Crystal record: InGaB3P5 (Cm)

This crystal was derived from InGa4As5 (Imm2; itself made from GaAs by substitution) by replacing 75% of the Ga by B in an ordered pattern, then replacing As by P.

How was it computed?
We optimised the atoms and lattice with plane-wave r2SCAN in our DFT code, keeping the symmetry. We then ran the hybrid HSE06 (our DFT code) on the result. For comparison we relaxed it with PBEsol (our DFT code).

Computing times, on virtual CPUs of a shared AMD EPYC server
Method | k-points | One run
r2SCAN (our DFT code) | 7×7×7 | 1.7 min on 1 CPU
r2SCAN (VASP) | 7×7×7 | not given
PBEsol (our DFT code) | 7×7×7 | 71 s on 1 CPU
r2SCAN+SOC (our DFT code) | 7×7×7 | 2.4 min on 2 CPUs
TASK (VASP) | 7×7×7 | not given
PBE0 (our DFT code) | 4×4×4 | 84 s on 1 CPU
HSE06 (our DFT code) | 7×7×7 | 67 s on 6 CPUs
One run is the wall time to compute the 10-atom cell from scratch, at fixed geometry with those k-points, plus any analysis of its bands, orbitals and charges, which differs between methods.

The formation energy's elemental references include orthorhombic P.

Where are the atoms?
Monoclinic, Cm (No. 8), with a = 18.223 Å, b = 3.468 Å, c = 5.123 Å, β = 106.3°
B 2a (0.8945, 0, 0.887), 2a (0.3000, 0, 0.290), 2a (0.1029, 0, 0.109)
Ga 2a (0.7082, 0, 0.709)
P 2a (0.3802, 0, 0.089), 2a (0.8128, 0, 0.526), 2a (0.2000, 0, 0.995), 2a (0.6074, 0, 0.321), 2a (0.9999, 0, 0.833)
In 2a (0.4941, 0, 0.492)

What does the calculation predict?
Property | r2SCAN | HSE06 | PBEsol
Band gap (eV) | 0.37 | 0.79 | 0.00
Formation energy (eV/atom) | −0.200 | n/a | −0.145
Volume per atom (Å³) | 15.54 | n/a | 15.28
Harmonic-mean electron mass (m_e) | 0.375 | 0.389 | n/a
Harmonic-mean hole mass (m_e) | 0.33 | 0.33 | n/a

In r2SCAN the gap is indirect; the valence edge is mainly P p. PBE0 typically makes a semiconductor's gap 0.5 eV too wide. The hybrid PBE0 in our DFT code disagrees on the band gap, giving 1.49 eV.

What is known of its stability?
At 0 K, the machine-learned potential MACE-MPA-0 finds no imaginary vibration in a supercell of 80 atoms.